Relaxed structures: ZrSiC2

One point defect at a time was put into ZrSiC2: C vacancy (4-fold site); Si vacancy; C-on-Si antisite. The perfect cell has 32 atoms. Its lattice was held, and the atoms relaxed.

A neutral C vacancy (4-fold site) in ZrSiC2 (Pmc21), 32-atom cell, relaxed in PBE (Quantum ESPRESSO):
31
Lattice="-5.4106 3.1238 4.9574 5.4106 -3.1238 4.9574 3.3606 5.8207 -4.9574" pbc="T T T"
Zr 1.558 4.902 -2.684
C 1.522 4.917 -0.367
Zr 1.75 0.825 -0.25
C -0.128 2.026 -0.349
Zr 3.499 3.791 -0.191
Si -0.154 3.976 -0.015
C 5.034 0.961 1.85
C -0.365 4.105 1.85
C -2.056 1.187 1.887
C 1.835 0.875 2.097
C -1.89 6.918 2.097
C 3.525 3.791 2.15
Zr -0.106 2.021 2.274
Zr 1.546 4.957 2.252
Si 1.813 -1.047 2.458
Si 3.507 1.844 2.467
Si -1.893 4.986 2.467
C 2.079 -1.2 4.317
C 3.737 1.775 4.339
C -1.719 4.821 4.339
C -0.136 2.044 4.59
C 1.542 4.919 4.608
Zr 3.521 3.893 4.707
Zr 1.827 0.895 4.766
Si -1.784 1.03 4.867
Si -0.16 3.966 4.942
Si 3.591 -2.073 4.965
C -2.117 1.222 6.689
C 1.84 0.872 7.108
Zr -0.159 2.003 7.209
Si 1.81 -1.045 7.389

A neutral Si vacancy in ZrSiC2 (Pmc21), 32-atom cell, relaxed in PBE (Quantum ESPRESSO):
31
Lattice="-5.4106 3.1238 4.9574 5.4106 -3.1238 4.9574 3.3606 5.8207 -4.9574" pbc="T T T"
Zr 1.666 4.783 -2.709
C 1.561 4.861 -0.368
C -0.213 1.981 -0.246
Zr 3.433 3.776 0.049
Si -0.154 3.974 0.029
C 5.031 1.016 1.885
C -0.414 4.079 1.885
C 1.858 0.768 1.99
C -1.787 6.951 1.99
C -2.124 1.226 2.177
Zr 0.052 1.987 2.249
C 2.979 3.546 2.233
Zr 1.416 5.014 2.377
Si 1.812 -1.046 2.485
Si 3.405 1.727 2.467
Si -1.843 5.132 2.467
C -2.741 1.583 3.354
C 3.733 1.737 4.34
C -1.688 4.843 4.34
C 1.992 -1.15 4.403
Zr 3.6 3.844 4.469
Zr -3.579 3.905 4.469
C -0.068 2.038 4.589
C 1.538 5.015 4.711
Si -1.661 0.959 4.849
Zr 1.807 0.959 5.006
Si -0.158 3.968 4.986
Si 3.468 -2.002 5.115
C -2.168 1.252 6.578
C 1.779 1.467 7.19
Zr -0.274 2.087 7.334

A neutral C-on-Si antisite in ZrSiC2 (Pmc21), 32-atom cell, relaxed in PBE (Quantum ESPRESSO):
32
Lattice="-5.4106 3.1238 4.9574 5.4106 -3.1238 4.9574 3.3606 5.8207 -4.9574" pbc="T T T"
Zr 1.632 4.753 -2.753
C 3.741 1.784 -0.656
C 1.532 4.946 -0.426
Zr 3.431 3.817 0.003
Si -0.17 4.001 -0.022
C 5.013 1.026 1.833
C -0.432 4.09 1.833
C -2.025 1.169 1.872
C 1.842 0.763 1.96
C -1.789 6.968 1.96
Zr 0.06 2.031 2.204
C 2.954 3.51 2.163
Si 3.392 1.717 2.435
Zr 1.419 4.975 2.357
Si -1.841 5.149 2.435
Si 1.808 -1.044 2.481
C -2.766 1.597 2.851
C -3.247 1.874 4.054
C 3.686 1.689 4.301
C 1.988 -1.148 4.383
C -0.157 2.021 4.531
Zr 3.482 3.784 4.535
Zr -3.587 4.037 4.535
C 5.214 -1.104 4.648
C 1.513 4.981 4.648
Si 3.521 -2.033 4.935
Si -0.19 3.968 4.936
Zr 1.771 0.941 4.961
Si -1.737 1.003 4.973
C -2.112 1.219 6.74
C 1.798 1.507 7.121
Zr -0.239 2.104 7.315
